Orthorhombic ZrNbMo2Si2 from first principles

This crystal was built from HfMoSi (Pnma) by replacing 50% of the Hf by Zr in an ordered pattern, then replacing Hf by Nb.

We optimised the atoms and lattice with plane-wave r2SCAN in our DFT code, keeping the symmetry. For comparison we relaxed it with the hybrid HSE06 (our DFT code), PBEsol (our DFT code) and the machine-learned potential PET-MAD-S 1.6.

Computing times, on virtual CPUs of a shared AMD EPYC server
Method | k-points | One run
r2SCAN (our DFT code) | 5×9×4 | 1.7 min on 1 CPU
PBEsol (our DFT code) | 5×9×4 | 66 s on 1 CPU
MS0 (VASP) | 5×9×4 | not given
r2SCAN+SOC (our DFT code) | 5×9×4 | 2.5 min on 2 CPUs
HSE06 (our DFT code) | 5×9×4 | 1.7 min on 6 CPUs
PET-MAD-S 1.6 | n/a | under 1 s on 1 CPU
One run is the wall time to compute the 12-atom cell from scratch, at fixed geometry with those k-points, plus any analysis of its bands, orbitals and charges, which differs between methods.

HSE06 tends to make a metal's bands too wide and its moments too large, so a GGA is often nearer to measurement. The density of states is a broadened average over interpolated bands, and can be 20% or more from the value at the Fermi level itself.

Orthorhombic, Pmn21 (No. 31), with a = 3.458 Å, b = 6.874 Å, c = 8.149 Å
Si 2a (0, 0.999, 0.138), 2a (0, 0.512, 0.359)
Mo 2a (0, 0.883, 0.439), 2a (0, 0.386, 0.062)
Zr 2a (0, 0.790, 0.833)
Nb 2a (0, 0.291, 0.668)

Formation energy (eV/atom): r2SCAN gives −0.645, HSE06 gives −0.690, PBEsol gives −0.657, PET-MAD-S 1.6 gives −0.672
Volume per atom (Å³): r2SCAN gives 16.14, HSE06 gives 15.94, PBEsol gives 15.84, PET-MAD-S 1.6 gives 16.19
Bulk modulus (GPa): r2SCAN gives 205, PBEsol gives 209, PET-MAD-S 1.6 gives 169
Density of states within 0.4 eV of E_F (states/eV per atom): r2SCAN gives 0.56, HSE06 gives 0.45, PBEsol gives 0.60
Shear modulus (GPa): r2SCAN gives 110, PBEsol gives 109, PET-MAD-S 1.6 gives 101
Debye temperature from elasticity (K): r2SCAN gives 506, PBEsol gives 501, PET-MAD-S 1.6 gives 482
Highest phonon at Γ (cm⁻¹): PBEsol gives 440, PET-MAD-S 1.6 gives 391

It has no band gap in r2SCAN, and the states at the Fermi level are mainly Mo d and Nb d. It has none in HSE06 either.

At 0 K, PBEsol finds no imaginary vibration at the zone centre.